Relaxed structures: SnGe2O6

One point defect at a time was put into SnGe2O6: O vacancy (site 3 of 3); Ge interstitial. The perfect cell has 36 atoms. Its lattice was held, and the atoms relaxed.

SnGe2O6 (C2), relaxed in r2SCAN+rVV10:
{"group": "C2", "cell": {"a": 8.972, "b": 4.875, "c": 5.821, "beta": 90.17}, "sites": [["Ge", "4c", 0.222, 0.2204, 0.3417], ["O", "4c", 0.0457, 0.33, 0.2611], ["O", "4c", 0.159, 0.7989, 0.8866], ["O", "4c", 0.2124, 0.8682, 0.4011], ["Sn", "2a", 0, 0.565, 0]]}

A neutral O vacancy (site 3 of 3) in SnGe2O6 (C2), 36-atom cell, relaxed in r2SCAN:
35
Lattice="0.0038 -4.9348 5.8504 0.0038 4.9348 5.8504 -9.1713 0 -0.0054" pbc="T T T"
O -4.131 -0.958 1.489
Ge -2.539 -1.443 1.99
Ge -7.065 0.909 2.199
O -2.665 1.812 2.357
O -6.641 -2.799 3.339
O -1.995 -0.662 3.469
O -6.578 1.963 3.542
Ge -6.733 -1.081 3.726
Ge -2.081 1.048 3.826
O -5.115 -0.763 4.33
O -0.489 1.606 4.254
O -0.435 -3.382 4.384
O -7.797 -0.988 5.136
O -3.123 -3.515 5.196
O -3.109 1.402 5.195
O -7.787 3.959 5.189
Sn -0.081 2.794 5.729
Sn -4.536 -4.645 5.898
Sn -9.016 -2.306 5.9
Sn -4.575 0.3 5.857
O -5.988 1.461 6.506
O -1.49 3.893 6.494
O -1.274 -1.158 6.585
O -5.993 -3.646 6.697
O -4.024 -0.868 7.307
O -8.698 1.779 7.287
O -8.608 -3.51 7.39
Ge -2.463 -1.415 7.829
Ge -7.142 1.21 7.792
O -7.253 -0.484 8.233
O -2.557 1.788 8.233
O -1.954 -0.666 9.35
Ge -6.679 -1.261 9.704
Ge -2.015 1.05 9.739
O -5.114 -0.67 10.159

A neutral O vacancy (site 3 of 3) in SnGe2O6 (C2), 36-atom cell, relaxed in PBEsol:
35
Lattice="0.007 -4.943 5.8692 0.007 4.943 5.8692 -9.1367 0 -0.0105" pbc="T T T"
O -4.144 -0.96 1.508
Ge -2.534 -1.441 1.998
Ge -7.036 0.91 2.198
O -2.663 1.812 2.357
O -6.593 -2.817 3.35
O -1.975 -0.667 3.486
O -6.537 1.955 3.557
Ge -6.697 -1.088 3.735
Ge -2.071 1.055 3.838
O -5.061 -0.774 4.325
O -0.462 1.608 4.258
O -0.406 -3.392 4.385
O -3.101 -3.508 5.231
O -7.753 -0.985 5.162
O -3.086 1.417 5.227
O -7.746 3.972 5.219
Sn -0.08 2.794 5.752
Sn -4.517 -4.662 5.911
Sn -8.976 -2.317 5.916
Sn -4.557 0.295 5.87
O -5.983 1.468 6.495
O -1.498 3.912 6.497
O -1.268 -1.144 6.589
O -5.982 -3.641 6.689
O -4.029 -0.868 7.344
O -8.687 1.794 7.333
O -8.598 -3.525 7.423
Ge -7.115 1.21 7.813
Ge -2.45 -1.413 7.851
O -7.234 -0.496 8.247
O -2.554 1.786 8.256
O -1.933 -0.673 9.386
Ge -6.648 -1.265 9.731
Ge -2 1.054 9.772
O -5.066 -0.671 10.169

A neutral O vacancy (site 3 of 3) in SnGe2O6 (C2), 36-atom cell, relaxed in r2SCAN+rVV10:
35
Lattice="-0.0086 -4.8746 5.8207 -0.0086 4.8746 5.8207 -8.9716 0 0.0141" pbc="T T T"
O -4.133 -0.93 1.515
Ge -2.539 -1.44 1.987
Ge -6.928 0.878 2.204
O -2.63 1.745 2.341
O -1.931 -0.707 3.466
O -6.399 1.913 3.548
Ge -6.551 -1.091 3.712
Ge -2.015 1.003 3.812
O -0.422 1.568 4.224
O -0.373 -3.338 4.332
O -4.93 -0.765 4.299
O -7.583 -0.952 5.144
O -3.031 -3.419 5.188
O -3.006 1.404 5.197
O -7.602 3.942 5.19
Sn -0.122 2.801 5.688
Sn -4.486 0.313 5.848
Sn -4.454 -4.542 5.876
Sn -8.803 -2.273 5.897
O -1.55 3.885 6.438
O -1.267 -1.119 6.546
O -5.912 1.47 6.467
O -5.932 -3.544 6.64
O -4.005 -0.877 7.306
O -8.585 1.819 7.307
O -8.503 -3.498 7.397
Ge -2.434 -1.418 7.801
Ge -7.04 1.188 7.77
O -7.159 -0.514 8.181
O -2.569 1.724 8.175
O -6.477 2.059 9.182
O -1.897 -0.692 9.328
Ge -6.535 -1.25 9.658
Ge -1.972 1.033 9.686
O -4.971 -0.639 10.088

A neutral Ge interstitial in SnGe2O6 (C2), 36-atom cell, relaxed in r2SCAN:
37
Lattice="0.0038 -4.9348 5.8504 0.0038 4.9348 5.8504 -9.1713 0 -0.0054" pbc="T T T"
Ge -7.101 0.98 2.07
Ge -2.822 -1.241 2.344
O -6.965 -0.736 2.428
O -2.571 2.005 2.411
Ge -5.809 -1.536 3.493
O -1.749 -0.338 3.557
O -7.119 1.845 3.584
O -4.158 -0.915 3.746
Ge -2.262 1.328 3.987
O -0.778 -3.182 4.815
O -0.755 1.64 4.85
O -3.495 -3.508 5.126
O -6.248 -1.173 5.14
O -3.573 1.494 5.092
O -8.24 4.018 5.112
Ge -8.216 -3.732 5.197
Sn -0.198 -0.815 5.152
Sn -4.773 0.053 5.707
Sn -4.719 -4.801 5.863
O -6.208 1.326 6.256
Sn -0.287 2.911 6.282
O -1.648 -0.724 6.529
O -1.71 4.086 6.791
O -5.735 -3.522 6.93
O -8.554 -3.76 6.999
O -4.262 3.721 7.165
O -4.239 -0.707 7.438
Ge -7.016 1.097 7.75
O -8.598 1.859 7.663
Ge -2.626 -1.213 7.848
O -7.425 -0.556 8.224
O -2.418 1.993 8.381
O -5.921 1.706 8.989
O -2.087 -0.57 9.425
Ge -7.011 -1.378 9.71
Ge -2.188 1.119 9.872
O -5.454 -0.953 10.291

A neutral Ge interstitial in SnGe2O6 (C2), 36-atom cell, relaxed in PBEsol:
37
Lattice="0.007 -4.943 5.8692 0.007 4.943 5.8692 -9.1367 0 -0.0105" pbc="T T T"
Ge -7.088 1.006 2.057
Ge -2.801 -1.266 2.372
O -6.966 -0.725 2.399
O -2.57 1.983 2.409
Ge -5.775 -1.498 3.469
O -1.689 -0.347 3.541
O -7.057 1.852 3.594
O -4.099 -0.953 3.821
Ge -2.239 1.314 3.998
O -0.734 -3.168 4.774
O -0.706 1.622 4.844
O -6.276 -1.097 5.108
O -3.549 1.506 5.117
O -8.176 4.043 5.142
Ge -8.134 -3.728 5.206
O -3.437 -3.536 5.191
Sn -0.186 -0.838 5.204
Sn -4.744 0.046 5.738
Sn -4.687 -4.828 5.899
O -6.156 1.365 6.287
Sn -0.281 2.908 6.288
O -1.721 -0.721 6.51
O -1.752 4.055 6.773
O -5.742 -3.501 6.88
O -8.55 -3.716 7.011
O -4.309 3.744 7.282
O -4.28 -0.734 7.492
O -8.587 1.854 7.691
Ge -6.981 1.116 7.778
Ge -2.643 -1.231 7.875
O -7.395 -0.551 8.245
O -2.431 1.955 8.393
O -5.915 1.726 9.056
O -2.06 -0.603 9.456
Ge -6.948 -1.368 9.737
Ge -2.162 1.098 9.901
O -5.367 -0.965 10.303

A neutral Ge interstitial in SnGe2O6 (C2), 36-atom cell, relaxed in r2SCAN+rVV10:
37
Lattice="-0.0086 -4.8746 5.8207 -0.0086 4.8746 5.8207 -8.9716 0 0.0141" pbc="T T T"
Ge -6.957 0.959 2.094
Ge -2.767 -1.204 2.33
O -6.895 -0.768 2.428
O -2.55 1.954 2.377
Ge -5.686 -1.54 3.461
O -1.648 -0.329 3.528
O -6.949 1.761 3.637
O -4.062 -0.849 3.722
Ge -2.207 1.323 3.967
O -0.713 -3.097 4.751
O -0.708 1.655 4.829
O -3.411 -3.421 5.084
O -6.113 -1.215 5.12
O -3.508 1.527 5.077
Ge -7.973 -3.659 5.193
Sn -0.181 -0.776 5.196
O -8.01 3.981 5.167
Sn -4.682 0.067 5.689
Sn -4.595 -4.738 5.842
O -6.167 1.301 6.211
Sn -0.288 2.898 6.297
O -1.795 -0.715 6.401
O -1.723 4.101 6.719
O -8.398 -3.648 6.978
O -5.58 -3.479 6.962
O -4.245 3.63 7.148
O -4.266 -0.66 7.471
Ge -6.899 1.032 7.737
O -8.488 1.786 7.703
Ge -2.648 -1.202 7.81
O -7.322 -0.614 8.215
O -2.363 1.968 8.292
O -5.752 1.64 8.93
O -2.018 -0.576 9.362
Ge -6.848 -1.401 9.706
Ge -2.127 1.117 9.795
O -5.273 -0.957 10.211
